Relaxed structures: Ge5Si9

The amount of P in Ge5Si9 was varied, by putting it in place of one Si atom (site 5 of 9) in cells of 28 and 14 atoms. In each cell the atoms and the lattice relaxed.

P substituting for Si (site 5 of 9) in Ge5Si9 (Imm2), 5.56% P, spin-polarized, relaxed in PBEsol (VASP):
28
Lattice="-3.8902 3.8937 0 -3.8976 -3.9011 0 -1.9488 -1.9505 19.2094" pbc="T T T"
Si -5.841 -0.006 1.324
Si -1.947 -0.002 1.325
Si -7.787 -0.02 2.645
Si -3.895 0.009 2.645
Si -3.896 -1.952 3.942
P -3.892 1.945 3.956
Ge -5.827 -1.953 5.355
Ge -1.964 -1.952 5.355
Ge -5.841 -0.006 6.797
Ge -1.947 -0.002 6.793
Ge -3.899 -3.884 8.238
Ge -3.892 -0.021 8.238
Ge -7.79 -1.956 9.679
Ge -3.896 -1.952 9.705
Si -5.848 -1.954 11.082
Si -5.833 1.943 11.082
Si -5.845 -3.903 12.404
Si -5.841 -0.006 12.409
Ge -3.9 -3.9 13.802
Ge -3.891 -0.005 13.802
Si -7.79 -1.956 15.194
Si -3.896 -1.952 15.197
Si -5.843 -1.948 16.525
Si -5.838 1.937 16.525
Si -5.845 -3.903 17.846
Si -5.841 -0.006 17.875
Si -7.773 -3.905 19.2
Si -3.916 -3.901 19.2

P substituting for Si (site 5 of 9) in Ge5Si9 (Imm2), 11.1% P, relaxed in PBEsol (VASP):
14
Lattice="0 -3.9262 0 -3.9333 0 0 1.9667 -1.9631 -18.7937" pbc="T T T"
Si 0 -3.926 -18.753
Si 0 -1.963 -17.436
Si -1.967 -1.963 -16.15
P -1.967 -3.926 -14.945
Ge 0 -3.926 -13.638
Ge 0 -1.963 -12.216
Ge -1.967 -1.963 -10.787
Ge -1.967 -3.926 -9.345
Si 0 -3.926 -7.971
Si 0 -1.963 -6.658
Ge -1.967 -1.963 -5.281
Si -1.967 -3.926 -3.903
Si 0 -3.926 -2.594
Si 0 -1.963 -1.274
